Relaxed structures: In4AlP3Sb2

In In4AlP3Sb2, one In atom in 12 (next to 4 P) was replaced by Ti or Ga. All runs used one cell of 30 atoms, in which the atoms and the lattice relaxed.

In4AlP3Sb2 (I-4m2), relaxed in HSE06:
{"group": "I-4m2", "cell": {"a": 4.3, "c": 30.389}, "sites": [["Al", "2a", 0, 0, 0], ["In", "4e", 0, 0, 0.2031], ["In", "4e", 0, 0, 0.3911], ["P", "2c", 0, 0.5, 0.25], ["P", "4f", 0, 0.5, 0.656], ["Sb", "4f", 0, 0.5, 0.0508]]}

In4AlP3Sb2 (I-4m2), relaxed in r2SCAN+rVV10:
{"group": "I-4m2", "cell": {"a": 4.291, "c": 30.28}, "sites": [["Al", "2a", 0, 0, 0], ["In", "4e", 0, 0, 0.2032], ["In", "4e", 0, 0, 0.3909], ["P", "2c", 0, 0.5, 0.25], ["P", "4f", 0, 0.5, 0.6561], ["Sb", "4f", 0, 0.5, 0.0509]]}

Ti substituting for In (next to 4 P) in In4AlP3Sb2 (I-4m2), 1 in 12, spin-polarized, relaxed in HSE06:
30
Lattice="4.2951 4.2961 0 4.3149 -8.6121 0 2.1476 2.1481 -15.0685" pbc="T T T"
Sb 6.459 -4.313 -13.536
Sb 6.457 -0.012 -13.538
Sb 6.442 4.295 -13.538
In 8.609 -4.314 -11.771
In 4.302 -0.007 -11.776
In 8.604 -0.015 -11.771
P 4.292 -2.159 -10.345
P 8.607 -2.165 -10.341
P 4.312 2.146 -10.345
In 6.445 -2.148 -8.925
In 2.158 2.135 -8.925
In 6.449 2.141 -8.889
P 6.459 -4.313 -7.537
P 2.201 0.008 -7.454
P 6.402 -0.021 -7.454
In 4.311 -4.317 -6.123
In 8.607 -4.308 -6.123
Ti 4.302 -0.007 -6.111
P 4.318 -2.115 -4.782
P 4.286 2.101 -4.782
P 4.312 -6.461 -4.699
In 2.154 -2.155 -3.349
In 6.441 -2.152 -3.305
In 2.162 2.138 -3.305
Sb 6.459 -4.313 -1.554
Sb 2.149 -0.019 -1.556
Sb 6.454 0.006 -1.556
Al 4.309 -4.311 -0.012
Al 8.609 -4.314 -0.012
Al 4.302 -0.007 -0.012

Ti substituting for In (next to 4 P) in In4AlP3Sb2 (I-4m2), 1 in 12, spin-polarized, relaxed in PBEsol (doubtful: it relaxed to a cell whose proportions differ from the given one's by over 8%):
30
Lattice="4.2817 4.2802 0 4.2859 -8.5646 0 2.1408 2.1401 -15.013" pbc="T T T"
Sb 6.426 -4.284 -13.478
Sb 6.433 -0.009 -13.482
Sb 6.415 4.286 -13.482
In 8.564 -4.28 -11.712
In 4.283 -0.001 -11.726
In 8.57 -0.007 -11.712
P 4.272 -2.144 -10.302
P 8.567 -2.144 -10.282
P 4.294 2.141 -10.302
In 6.409 -2.123 -8.878
In 2.157 2.12 -8.878
In 6.424 2.139 -8.854
P 6.426 -4.284 -7.503
P 2.237 -0.002 -7.406
P 6.329 -0.001 -7.406
In 4.276 -4.282 -6.107
Ti 4.283 -0.001 -6.086
In 4.29 4.28 -6.107
P 4.283 -2.059 -4.791
P 4.283 2.056 -4.791
P 4.285 -6.424 -4.692
In 2.142 -2.141 -3.348
In 6.403 -2.128 -3.316
In 2.163 2.125 -3.316
Sb 6.426 -4.284 -1.569
Sb 2.14 -0.015 -1.556
Sb 6.426 0.012 -1.556
Al 4.287 -4.289 -0.016
Al 8.565 -4.278 -0.016
Al 4.283 -0.001 -0.01

Ti substituting for In (next to 4 P) in In4AlP3Sb2 (I-4m2), 1 in 12, spin-polarized, relaxed in r2SCAN:
30
Lattice="4.2979 4.2985 0 4.3262 -8.6253 0 2.1489 2.1492 -15.072" pbc="T T T"
Sb 6.47 -4.322 -13.538
Sb 6.466 -0.017 -13.541
Sb 6.447 4.296 -13.541
In 8.623 -4.325 -11.77
In 4.307 -0.009 -11.774
In 8.616 -0.021 -11.77
P 4.297 -2.166 -10.343
P 8.619 -2.173 -10.34
P 4.317 2.147 -10.343
In 6.455 -2.154 -8.923
In 2.159 2.135 -8.923
In 6.456 2.14 -8.884
P 6.47 -4.322 -7.537
P 2.219 0.008 -7.449
P 6.395 -0.027 -7.449
In 4.316 -4.322 -6.128
In 8.625 -4.322 -6.128
Ti 4.307 -0.009 -6.112
P 4.326 -2.107 -4.792
P 4.288 2.088 -4.792
P 4.322 -6.471 -4.704
In 2.158 -2.159 -3.359
In 6.451 -2.16 -3.312
In 2.164 2.141 -3.312
Sb 6.47 -4.322 -1.555
Sb 2.151 -0.02 -1.559
Sb 6.464 0.001 -1.559
Al 4.317 -4.32 -0.012
Al 8.624 -4.325 -0.012
Al 4.307 -0.009 -0.014

Ti substituting for In (next to 4 P) in In4AlP3Sb2 (I-4m2), 1 in 12, spin-polarized, relaxed in r2SCAN+rVV10:
30
Lattice="4.2825 4.283 0 4.3122 -8.5957 0 2.1412 2.1415 -15.0032" pbc="T T T"
Sb 6.449 -4.308 -13.474
Sb 6.443 -0.017 -13.476
Sb 6.424 4.28 -13.476
In 8.594 -4.311 -11.713
In 4.292 -0.01 -11.717
In 8.586 -0.022 -11.713
P 4.282 -2.159 -10.294
P 8.59 -2.166 -10.29
P 4.303 2.139 -10.294
In 6.432 -2.146 -8.882
In 2.152 2.126 -8.882
In 6.434 2.132 -8.84
P 6.449 -4.308 -7.505
P 2.212 0.008 -7.413
P 6.373 -0.028 -7.413
In 4.303 -4.309 -6.101
In 8.594 -4.306 -6.101
Ti 4.292 -0.01 -6.084
P 4.312 -2.101 -4.774
P 4.273 2.081 -4.774
P 4.307 -6.449 -4.682
In 2.151 -2.151 -3.35
In 6.427 -2.153 -3.299
In 2.158 2.133 -3.299
Sb 2.143 -0.022 -1.555
Sb 6.442 0.002 -1.555
Sb 6.449 -4.308 -1.55
Al 4.302 -4.305 -0.012
Al 8.595 -4.31 -0.012
Al 4.292 -0.01 -0.014

Ga substituting for In (next to 4 P) in In4AlP3Sb2 (I-4m2), 1 in 12, relaxed in HSE06:
30
Lattice="4.2793 4.2788 0 4.279 -8.5573 0 2.1396 2.1394 -15.1202" pbc="T T T"
Sb 6.419 -4.279 -13.584
Sb 6.427 -0.005 -13.585
Sb 6.411 4.284 -13.585
In 8.554 -4.27 -11.809
In 4.279 0 -11.817
In 8.563 -0.008 -11.809
P 4.266 -2.147 -10.381
P 8.558 -2.139 -10.356
P 4.292 2.147 -10.381
In 6.397 -2.125 -8.94
In 2.161 2.125 -8.94
In 6.419 2.139 -8.92
P 6.419 -4.279 -7.541
P 2.251 -0.001 -7.476
P 6.307 0.001 -7.476
In 4.25 -4.25 -6.139
Ga 4.279 0 -6.144
In 4.309 4.25 -6.139
P 4.278 -2.024 -4.803
P 4.281 2.024 -4.803
P 4.279 -6.418 -4.73
In 2.14 -2.139 -3.357
In 6.399 -2.114 -3.33
In 2.159 2.114 -3.33
Sb 6.419 -4.279 -1.584
Sb 2.131 -0.017 -1.558
Sb 6.427 0.017 -1.558
Al 4.289 -4.283 -0.016
Al 8.549 -4.274 -0.016
Al 4.279 0 -0.013

Ga substituting for In (next to 4 P) in In4AlP3Sb2 (I-4m2), 1 in 12, relaxed in PBEsol (doubtful: it relaxed to a cell whose proportions differ from the given one's by over 8%):
30
Lattice="4.2649 4.2642 0 4.2642 -8.5277 0 2.1325 2.1321 -15.0602" pbc="T T T"
Sb 6.397 -4.264 -13.522
Sb 6.406 -0.006 -13.524
Sb 6.388 4.27 -13.524
In 8.524 -4.254 -11.751
In 4.265 0 -11.761
In 8.534 -0.009 -11.751
P 4.25 -2.139 -10.333
P 8.529 -2.132 -10.306
P 4.279 2.139 -10.333
In 6.375 -2.116 -8.9
In 2.154 2.116 -8.9
In 6.397 2.132 -8.878
P 6.397 -4.264 -7.511
P 2.248 -0.001 -7.442
P 6.282 0.002 -7.442
In 4.234 -4.235 -6.118
Ga 4.265 0 -6.123
In 4.295 4.235 -6.118
P 4.263 -2.013 -4.794
P 4.266 2.013 -4.794
P 4.264 -6.396 -4.717
In 2.132 -2.132 -3.358
In 6.376 -2.105 -3.328
In 2.154 2.105 -3.328
Sb 6.397 -4.264 -1.588
Sb 2.123 -0.019 -1.559
Sb 6.406 0.02 -1.559
Al 4.276 -4.269 -0.017
Al 8.518 -4.258 -0.017
Al 4.265 0 -0.014

Ga substituting for In (next to 4 P) in In4AlP3Sb2 (I-4m2), 1 in 12, relaxed in r2SCAN:
30
Lattice="4.2851 4.2844 0 4.2849 -8.5687 0 2.1426 2.1422 -15.1246" pbc="T T T"
Sb 6.427 -4.284 -13.587
Sb 6.436 -0.006 -13.588
Sb 6.419 4.29 -13.588
In 8.565 -4.275 -11.808
In 4.285 0 -11.817
In 8.575 -0.009 -11.808
P 4.271 -2.15 -10.38
P 8.57 -2.142 -10.353
P 4.299 2.15 -10.38
In 6.405 -2.127 -8.939
In 2.165 2.127 -8.939
In 6.428 2.142 -8.917
P 6.427 -4.284 -7.542
P 2.261 -0.001 -7.474
P 6.309 0.001 -7.474
In 4.253 -4.254 -6.143
Ga 4.285 0 -6.147
In 4.317 4.254 -6.143
P 4.283 -2.02 -4.812
P 4.287 2.02 -4.812
P 4.285 -6.426 -4.735
In 2.142 -2.142 -3.365
In 6.407 -2.116 -3.337
In 2.163 2.116 -3.337
Sb 6.427 -4.284 -1.588
Sb 2.134 -0.018 -1.56
Sb 6.436 0.018 -1.56
Al 4.295 -4.289 -0.017
Al 8.56 -4.279 -0.017
Al 4.285 0 -0.014

Ga substituting for In (next to 4 P) in In4AlP3Sb2 (I-4m2), 1 in 12, relaxed in r2SCAN+rVV10:
30
Lattice="4.2696 4.2689 0 4.2693 -8.5376 0 2.1348 2.1345 -15.0609" pbc="T T T"
Sb 6.404 -4.269 -13.528
Sb 6.413 -0.006 -13.529
Sb 6.396 4.275 -13.529
In 8.534 -4.259 -11.756
In 4.27 0 -11.764
In 8.544 -0.01 -11.756
P 4.255 -2.142 -10.335
P 8.539 -2.134 -10.307
P 4.284 2.143 -10.335
In 6.382 -2.118 -8.9
In 2.157 2.118 -8.9
In 6.404 2.135 -8.878
P 6.404 -4.269 -7.51
P 2.253 -0.001 -7.441
P 6.286 0.001 -7.441
In 4.238 -4.238 -6.117
Ga 4.27 0 -6.122
In 4.301 4.239 -6.117
P 4.268 -2.012 -4.794
P 4.271 2.012 -4.794
P 4.269 -6.403 -4.717
In 2.135 -2.134 -3.354
In 6.383 -2.108 -3.326
In 2.157 2.108 -3.326
Sb 6.404 -4.269 -1.584
Sb 2.126 -0.018 -1.555
Sb 6.413 0.018 -1.555
Al 4.28 -4.274 -0.018
Al 8.529 -4.263 -0.018
Al 4.27 0 -0.014
